Relaxed structures: Bi3Sb

In Bi3Sb, every Bi atom was replaced by P, As, Sn or Pb. Each began in the structure of Bi3Sb, and the atoms and the lattice relaxed within its symmetry.

P3Sb (Pm), relaxed in PBEsol:
{"group": "Pm", "cell": {"a": 4.004, "b": 3.686, "c": 5.476, "beta": 97.34}, "sites": [["P", "1a", 0.56, 0, 0.2502], ["P", "1b", 0.0251, 0.5, 0.702], ["P", "1b", 0.9263, 0.5, 0.2885], ["Sb", "1a", 0.4886, 0, 0.7593]]}

Pb3Sb (Pmmm), unstable to distortion according to a learned potential, relaxed in PBEsol:
{"group": "Pmmm", "cell": {"a": 4.837, "b": 4.896, "c": 4.959}, "sites": [["Pb", "1b", 0.5, 0, 0], ["Pb", "1c", 0, 0, 0.5], ["Pb", "1h", 0.5, 0.5, 0.5], ["Sb", "1e", 0, 0.5, 0]]}

Sn3Sb (Pm), held on the lattice of Bi3Sb, relaxed in PBEsol:
{"group": "Pm", "cell": {"a": 4.606, "b": 4.484, "c": 6.463, "beta": 92.64}, "sites": [["Sb", "1a", 0.4918, 0, 0.7596], ["Sn", "1a", 0.4782, 0, 0.2283], ["Sn", "1b", 0.0561, 0.5, 0.7565], ["Sn", "1b", 0.9739, 0.5, 0.2556]]}
